Computed properties of LaPrAg2O5 (Cm)

This crystal was modelled from La2Ag2O5 (C2/m) by replacing 50% of the La by Pr in an ordered pattern.

Method
Structure relaxed by PBEsol in the program VASP. Also run on that structure: r2SCAN+SOC (VASP). Relaxed separately: the machine-learned potential SevenNet-0.

Computing times, on virtual CPUs of a shared Intel Xeon server
Method | k-points | One run
PBEsol (VASP) | 8×8×6 | 5.2 min on 16 CPUs
r2SCAN+SOC (VASP) | 8×8×6 | 90 min on 16 CPUs
mBEEF (VASP) | 8×8×6 | 31 min on 8 CPUs
HSE06 (VASP) | 4×4×4 | 80 min on 16 CPUs
SevenNet-0 | n/a | under 1 s on 1 CPU
One run is the wall time to compute the 9-atom cell from scratch, at fixed geometry with those k-points, plus any analysis of its bands, orbitals and charges, which differs between methods.

PBEsol: Without U the 4f levels lie too near the Fermi level. r2SCAN+SOC: Without U the 4f levels lie too near the Fermi level; the spins' axis needn't be the easy one; such a functional's orbital moments tend to be too small, by 30 to 50% in metallic Fe and Co and several times over in CoO; the orbital moments and any gap depend on which of an open shell's states the run finds, which needn't be the lowest. The spins were started parallel, and another order may lie lower.

Properties
Method | Formation energy (eV/atom) | Spin moment per atom (μB) | Volume per atom (Å³) | Bulk modulus (GPa)
PBEsol | −2.034 | 0.14 | 14.25 | n/a
r2SCAN+SOC | n/a | 0.14 | n/a | n/a
SevenNet-0 | −1.910 | n/a | 15.52 | 79

It has no band gap in PBEsol, and the states at the Fermi level are mainly Pr f. r2SCAN-L in the program VASP has no result, as it failed a test of convergence.

Stability
At 0 K, SevenNet-0 finds it unstable, with imaginary vibration in a supercell of 72 atoms (down to 40i cm⁻¹).

Structure
The crystal is monoclinic (Cm). Its primitive cell in fractional coordinates:
a, b, c = 6.612, 6.612, 5.176 Å; α, β, γ = 107.78°, 107.78°, 36.77°
O 0.9972 0.9972 0.9921
O 0.2063 0.2063 0.8458
O 0.8111 0.8111 0.1703
O 0.4077 0.4077 0.6478
O 0.5765 0.5765 0.3465
Ag 0.1108 0.1108 0.4086
Ag 0.8913 0.8913 0.5938
Pr 0.3818 0.3818 0.102
La 0.6173 0.6173 0.893